Relaxed structures from a DFT study of La on Hf's site in HfSiO4 (I41/amd)

They can include metastable forms and reference structures, such as a clean host or a free molecule. Learned potentials proposed many of the starting structures, and made any amorphous part.

A periodic cell (Hf15LaO64Si16, net moment 1 μB), relaxed in HSE06:
96
Lattice="6.5812 -6.5812 5.9708 6.5812 6.5812 5.9708 -6.5812 -6.5812 5.9708" pbc="T T T"
O -1.225 -1.646 2.678
O 1.226 -1.647 2.678
Si 0 -1.647 3.728
Hf 3.292 1.647 3.727
O 3.28 -2.861 4.12
O 3.284 -0.432 4.121
O 0.001 -2.853 4.815
O 0.001 -0.44 4.814
Hf -0.001 -4.931 5.239
Si 3.208 -1.647 5.167
O -4.499 -4.929 5.631
O -2.081 -4.921 5.647
O 2.081 -4.92 5.646
O 4.498 -4.931 5.628
O 2.082 1.627 5.645
O 4.5 1.636 5.63
O 4.316 -1.654 6.34
O 2.019 -1.644 6.259
Si -3.297 -4.924 6.717
Si 3.296 -4.924 6.717
Hf -0.002 -1.646 6.715
La 6.583 -1.644 6.708
Si 3.297 1.631 6.716
Hf 6.582 4.934 6.711
O 0 -6.137 7.146
O 6.575 -3.898 7.101
O 0.001 -3.715 7.129
O 6.589 0.605 7.102
O 6.583 -6.249 7.171
O 6.579 2.957 7.171
O -3.296 -6.14 7.786
O 3.296 -6.14 7.785
O -3.298 -3.713 7.8
O 3.295 -3.715 7.802
O 3.299 0.421 7.8
O 3.296 2.847 7.785
Hf -3.297 -8.228 8.177
Hf 3.297 -8.228 8.182
Si 6.581 -5.033 8.226
Si 0 -4.922 8.214
Si 6.583 1.74 8.227
Hf 3.271 -1.646 8.267
O -1.224 -8.229 8.571
O 1.224 -8.226 8.571
O -1.208 -1.647 8.621
O 1.208 -1.647 8.621
O 5.306 -1.645 8.795
O 7.856 -1.648 8.795
O 5.371 -4.967 9.304
O 7.791 -4.964 9.303
O -1.223 -4.889 9.271
O 1.222 -4.891 9.272
O 5.371 1.672 9.303
O 7.793 1.675 9.305
Si 0 -8.228 9.632
Hf 3.29 -4.934 9.703
Si 0 -1.647 9.703
Hf 3.29 1.643 9.7
Hf 9.873 1.642 9.696
Si 6.581 -1.646 9.782
O 3.3 -9.443 10.093
O 3.301 -7.011 10.091
O 3.257 -2.862 10.132
O 9.908 -2.862 10.132
O 3.254 -0.429 10.133
O 9.906 -0.431 10.132
O 0.001 -9.511 10.601
O -0.002 -6.944 10.601
O 0 -2.857 10.769
O 6.58 -2.87 10.832
O -0.001 -0.436 10.769
O 6.583 -0.422 10.832
Si 3.373 -8.226 11.139
Hf 0.001 -11.531 11.187
Hf 0.003 -4.925 11.189
Hf 6.581 -4.943 11.213
Si 3.282 -1.646 11.2
Si 9.881 -1.647 11.2
O 4.502 -4.954 11.618
O 2.084 -4.942 11.6
O 4.564 -8.228 12.23
O 2.263 -8.221 12.309
O 2.078 -1.646 12.278
O 4.5 -1.645 12.256
O 8.664 -1.647 12.257
O 11.084 -1.645 12.279
Si 3.286 -4.949 12.688
Hf 6.581 -1.647 12.697
O 6.582 -6.159 13.1
O 6.583 -3.736 13.118
O 3.286 -6.158 13.771
O 3.286 -3.732 13.755
Hf 3.31 -8.226 14.232
Si 6.582 -4.951 14.184
O 5.36 -4.982 15.243
O 7.805 -4.984 15.242

A periodic cell (Hf15LaO64Si16, charge -1), relaxed in HSE06:
96
Lattice="6.5812 -6.5812 5.9708 6.5812 6.5812 5.9708 -6.5812 -6.5812 5.9708" pbc="T T T"
O -1.222 -1.646 2.671
O 1.222 -1.646 2.671
Si 0 -1.646 3.731
Hf 3.292 1.646 3.729
O 3.27 -2.86 4.131
O 3.271 -0.433 4.131
O 0.001 -2.869 4.791
O 0 -0.424 4.792
Hf -0.001 -4.927 5.237
Si 3.197 -1.646 5.203
O -4.5 -4.936 5.632
O -2.079 -4.93 5.648
O 2.08 -4.931 5.647
O 4.501 -4.936 5.631
O 2.08 1.638 5.646
O 4.501 1.643 5.631
O 1.976 -1.646 6.254
O 4.32 -1.647 6.338
Si -3.296 -4.932 6.717
Si 3.296 -4.932 6.716
Hf -0.001 -1.646 6.723
La 6.587 -1.648 6.72
Si 3.296 1.639 6.716
Hf 6.582 4.936 6.71
O 0.001 -6.143 7.149
O 6.582 -3.906 7.095
O 0.001 -3.724 7.126
O 6.582 0.616 7.095
O 6.581 -6.252 7.179
O 6.581 2.96 7.18
O -3.296 -6.148 7.786
O 3.297 -6.147 7.786
O -3.291 -3.727 7.801
O 3.291 -3.727 7.801
O 3.292 0.434 7.801
O 3.297 2.855 7.786
Hf -3.301 -8.228 8.194
Hf 3.301 -8.227 8.196
Si 6.582 -5.03 8.229
Si 0 -4.926 8.213
Hf 3.283 -1.646 8.223
Si 6.582 1.738 8.229
O -1.225 -8.228 8.571
O 1.225 -8.228 8.57
O -1.213 -1.647 8.631
O 1.212 -1.647 8.63
O 5.293 -1.646 8.808
O 7.87 -1.646 8.809
O 5.368 -4.957 9.301
O 7.795 -4.958 9.302
O -1.223 -4.894 9.271
O 1.224 -4.894 9.271
O 5.367 1.665 9.301
O 7.796 1.665 9.302
Si 0 -8.228 9.632
Hf 3.29 -4.935 9.703
Si 0 -1.646 9.702
Hf 3.289 1.643 9.703
Hf 9.873 1.642 9.7
Si 6.581 -1.646 9.771
O 3.312 -9.442 10.102
O 3.311 -7.013 10.102
O 3.248 -2.87 10.133
O 9.916 -2.869 10.133
O 3.248 -0.423 10.133
O 9.916 -0.423 10.133
O 0 -9.515 10.596
O 0 -6.94 10.595
O 0 -2.859 10.773
O 6.582 -2.871 10.833
O 0 -0.434 10.773
O 6.581 -0.422 10.833
Hf 0.002 -11.526 11.184
Si 3.384 -8.228 11.174
Hf 0.002 -4.928 11.183
Hf 6.581 -4.947 11.208
Si 3.28 -1.646 11.191
Si 9.883 -1.646 11.191
O 2.081 -4.938 11.603
O 4.502 -4.944 11.618
O 4.606 -8.227 12.224
O 2.261 -8.228 12.308
O 2.078 -1.646 12.277
O 4.497 -1.646 12.254
O 8.666 -1.646 12.255
O 11.085 -1.646 12.278
Si 3.286 -4.942 12.687
Hf 6.581 -1.647 12.686
O 6.582 -6.15 13.097
O 6.582 -3.73 13.12
O 3.29 -6.147 13.771
O 3.284 -3.726 13.757
Hf 3.297 -8.228 14.19
Si 6.581 -4.947 14.184
O 5.359 -4.979 15.242
O 7.805 -4.979 15.242

A periodic cell (Hf15LaO64Si16, charge +1), relaxed in DD-RSH-CAM:
96
Lattice="6.5812 -6.5812 5.9708 6.5812 6.5812 5.9708 -6.5812 -6.5812 5.9708" pbc="T T T"
O -1.178 -1.714 2.625
O 1.227 -1.665 2.722
Si -0.024 -1.671 3.739
Hf 3.293 1.627 3.755
O 3.269 -2.829 4.146
O 3.231 -0.437 4.146
O -0.12 -2.858 4.832
O -0.125 -0.466 4.811
Hf -0.009 -4.94 5.242
Si 3.107 -1.634 5.218
O -4.485 -4.927 5.637
O 2.082 -4.865 5.636
O 4.501 -4.887 5.636
O 4.516 1.604 5.645
O -2.088 -4.91 5.655
O 2.099 1.631 5.662
O 1.87 -1.662 6.231
O 4.215 -1.578 6.358
Si -3.294 -4.904 6.729
Si 3.291 -4.887 6.703
Hf -0.086 -1.664 6.697
Si 3.311 1.627 6.728
Hf 6.626 4.922 6.738
La 6.399 -1.745 6.794
O 6.669 -3.951 7.119
O 6.603 0.581 7.06
O 6.572 -6.271 7.199
O 0.049 -6.146 7.152
O -0.07 -3.735 7.168
O 6.606 2.912 7.151
O 3.289 -6.112 7.73
O -3.268 -6.111 7.809
O -3.346 -3.691 7.806
O 3.3 -3.695 7.805
O 3.271 0.441 7.827
O 3.34 2.844 7.777
Hf 3.372 -8.216 8.107
Hf -3.277 -8.21 8.236
Si 0.013 -4.951 8.23
Si 6.584 1.691 8.214
Si 6.609 -5.061 8.251
Hf 3.225 -1.616 8.28
O 1.3 -8.378 8.503
O 1.178 -1.652 8.615
O -1.212 -1.646 8.635
O -1.128 -8.126 8.706
O 7.849 -1.66 8.76
O 5.281 -1.655 8.865
O -1.161 -5.028 9.348
O 7.796 -5.02 9.338
O 1.227 -4.894 9.29
O 5.397 -4.919 9.301
O 5.377 1.632 9.286
O 7.777 1.673 9.3
Si 0.157 -8.437 9.59
Hf 3.32 -4.877 9.675
Si 0.005 -1.644 9.7
Hf 3.289 1.649 9.704
Hf 9.867 1.678 9.708
Si 6.595 -1.655 9.784
O 3.499 -6.96 9.936
O 3.267 -9.402 10.073
O 9.952 -2.856 10.152
O 3.25 -2.831 10.165
O 3.248 -0.419 10.168
O 9.93 -0.424 10.151
O -0.004 -9.588 10.638
O 0.719 -7.177 10.674
O 6.622 -2.866 10.846
O 0.008 -2.844 10.775
O 0.018 -0.466 10.784
O 6.616 -0.438 10.835
Si 3.288 -8.111 10.989
Hf 0.009 -11.6 11.206
Hf 6.578 -4.955 11.225
Hf 0.046 -4.82 11.228
Si 3.308 -1.626 11.236
Si 9.917 -1.639 11.205
O 1.733 -7.705 11.528
O 2.11 -4.904 11.602
O 4.499 -4.949 11.628
O 8.705 -1.638 12.237
O 4.142 -8.193 12.322
O 2.117 -1.637 12.326
O 4.52 -1.633 12.306
O 11.124 -1.643 12.259
Si 3.295 -4.936 12.702
Hf 6.616 -1.651 12.677
O 6.55 -6.172 13.095
O 6.553 -3.753 13.141
O 3.217 -6.151 13.774
O 3.322 -3.729 13.78
Si 6.568 -4.98 14.189
Hf 3.324 -8.206 14.336
O 5.357 -5.022 15.249
O 7.788 -4.995 15.244

A periodic cell (Hf15LaO64Si16, net moment 1 μB), relaxed in DD-RSH-CAM:
96
Lattice="6.5812 -6.5812 5.9708 6.5812 6.5812 5.9708 -6.5812 -6.5812 5.9708" pbc="T T T"
O -1.209 -1.646 2.687
O 1.226 -1.646 2.678
Si 0.012 -1.646 3.733
Hf 3.294 1.67 3.719
O 3.286 -2.865 4.074
O 3.287 -0.428 4.074
O 0.036 -2.844 4.818
O 0.036 -0.448 4.818
Si 3.179 -1.646 5.067
Hf 0.007 -4.931 5.241
O -4.493 -4.92 5.628
O -2.083 -4.913 5.644
O 4.491 -4.921 5.633
O 2.093 1.619 5.65
O 4.491 1.628 5.633
O 2.093 -4.911 5.65
O 2.06 -1.646 6.213
O 4.185 -1.647 6.333
Si -3.295 -4.921 6.709
Si 3.298 -4.914 6.723
Hf -0.037 -1.646 6.73
La 6.571 -1.645 6.724
Si 3.298 1.621 6.723
Hf 6.574 4.935 6.713
O 0.004 -6.128 7.147
O 6.569 -3.913 7.101
O 0.011 -3.72 7.133
O 6.569 0.621 7.102
O 6.585 -6.248 7.178
O 6.585 2.956 7.178
O -3.294 -6.133 7.766
O 3.298 -6.129 7.788
O -3.292 -3.724 7.797
O 3.298 -3.714 7.814
O 3.298 0.421 7.814
O 3.298 2.836 7.788
Hf -3.292 -8.228 8.138
Hf 3.302 -8.228 8.195
Si 6.583 -5.035 8.229
Si 0.004 -4.922 8.213
Si 6.583 1.743 8.229
Hf 3.281 -1.646 8.355
O -1.215 -8.228 8.557
O 1.218 -8.228 8.578
O -1.203 -1.646 8.623
O 1.207 -1.647 8.625
O 5.302 -1.647 8.812
O 7.853 -1.646 8.8
O 5.381 -4.975 9.307
O 7.79 -4.962 9.3
O -1.214 -4.888 9.268
O 1.216 -4.901 9.274
O 5.381 1.682 9.307
O 7.79 1.67 9.3
Si -0.008 -8.228 9.626
Hf 3.292 -4.953 9.706
Si -0.003 -1.646 9.701
Hf 9.875 1.619 9.689
Hf 3.293 1.66 9.706
Si 6.587 -1.646 9.779
O 3.312 -9.429 10.105
O 3.311 -7.026 10.105
O 9.911 -2.857 10.136
O 9.911 -0.435 10.136
O 3.247 -2.858 10.158
O 3.247 -0.434 10.157
O -0.033 -9.5 10.601
O -0.033 -6.955 10.6
O 0 -2.85 10.767
O 6.585 -2.863 10.834
O 0 -0.443 10.767
O 6.585 -0.43 10.834
Hf -0.002 -11.533 11.184
Si 3.375 -8.227 11.175
Hf -0.002 -4.923 11.185
Hf 6.588 -4.943 11.212
Si 3.278 -1.646 11.218
Si 9.885 -1.646 11.198
O 2.088 -4.954 11.599
O 4.498 -4.961 11.615
O 4.587 -8.227 12.234
O 2.253 -8.228 12.307
O 2.078 -1.646 12.282
O 4.495 -1.646 12.255
O 8.679 -1.646 12.261
O 11.077 -1.646 12.283
Si 3.287 -4.953 12.68
Hf 6.592 -1.646 12.69
O 6.592 -6.154 13.104
O 6.585 -3.745 13.118
O 3.288 -3.741 13.737
O 3.289 -6.149 13.768
Hf 3.295 -8.227 14.205
Si 6.585 -4.952 14.184
O 5.367 -4.985 15.239
O 7.798 -4.972 15.245

A periodic cell (Hf15LaO64Si16, charge -1), relaxed in DD-RSH-CAM:
96
Lattice="6.5812 -6.5812 5.9708 6.5812 6.5812 5.9708 -6.5812 -6.5812 5.9708" pbc="T T T"
O -1.214 -1.646 2.672
O 1.215 -1.646 2.673
Si 0 -1.646 3.731
Hf 3.292 1.646 3.73
O 3.266 -2.852 4.133
O 3.266 -0.44 4.133
O 0.001 -2.861 4.789
O 0 -0.432 4.79
Hf 0 -4.926 5.238
Si 3.193 -1.646 5.205
O -4.492 -4.936 5.634
O -2.086 -4.931 5.649
O 2.087 -4.931 5.648
O 4.493 -4.936 5.633
O 2.087 1.638 5.648
O 4.493 1.643 5.633
O 1.977 -1.646 6.251
O 4.309 -1.647 6.336
Si -3.295 -4.932 6.717
Si 3.296 -4.932 6.716
Hf -0.001 -1.646 6.722
La 6.586 -1.647 6.719
Si 3.296 1.64 6.716
Hf 6.582 4.935 6.711
O 6.582 -3.918 7.097
O 0.001 -3.731 7.128
O 6.582 0.627 7.096
O 6.581 -6.251 7.182
O 0.001 -6.135 7.151
O 6.582 2.959 7.183
O -3.296 -6.141 7.784
O 3.297 -6.14 7.784
O -3.291 -3.734 7.799
O 3.291 -3.735 7.799
O 3.292 0.442 7.799
O 3.297 2.848 7.784
Hf -3.301 -8.228 8.193
Hf 3.302 -8.227 8.196
Si 6.582 -5.034 8.228
Si 0 -4.926 8.213
Hf 3.281 -1.646 8.224
Si 6.582 1.743 8.228
O -1.217 -8.228 8.569
O 1.217 -8.228 8.569
O -1.206 -1.646 8.633
O 1.205 -1.647 8.633
O 5.302 -1.646 8.811
O 7.861 -1.646 8.812
O 5.375 -4.962 9.299
O 7.788 -4.962 9.3
O -1.215 -4.896 9.27
O 1.216 -4.896 9.27
O 5.375 1.669 9.299
O 7.788 1.67 9.3
Si 0 -8.228 9.629
Hf 3.29 -4.936 9.703
Si 0 -1.646 9.702
Hf 3.29 1.643 9.703
Hf 9.873 1.643 9.7
Si 6.581 -1.646 9.774
O 3.317 -9.434 10.104
O 3.316 -7.021 10.104
O 3.25 -2.862 10.134
O 9.913 -2.861 10.134
O 3.25 -0.43 10.134
O 9.914 -0.431 10.134
O 0 -9.507 10.593
O 0 -6.948 10.592
O 0 -2.852 10.771
O 6.582 -2.863 10.834
O 0 -0.441 10.77
O 6.581 -0.429 10.835
Hf 0.001 -11.528 11.182
Si 3.389 -8.228 11.175
Hf 0.001 -4.927 11.181
Hf 6.581 -4.948 11.209
Si 3.28 -1.646 11.191
Si 9.883 -1.646 11.191
O 2.089 -4.938 11.605
O 4.495 -4.943 11.62
O 4.605 -8.227 12.22
O 2.273 -8.228 12.306
O 2.085 -1.646 12.275
O 4.489 -1.646 12.252
O 8.674 -1.646 12.253
O 11.078 -1.646 12.276
Si 3.286 -4.942 12.687
Hf 6.581 -1.646 12.687
O 6.582 -6.143 13.099
O 6.582 -3.739 13.121
O 3.29 -6.14 13.77
O 3.285 -3.733 13.755
Hf 3.299 -8.228 14.191
Si 6.581 -4.947 14.184
O 5.366 -4.978 15.241
O 7.797 -4.978 15.241
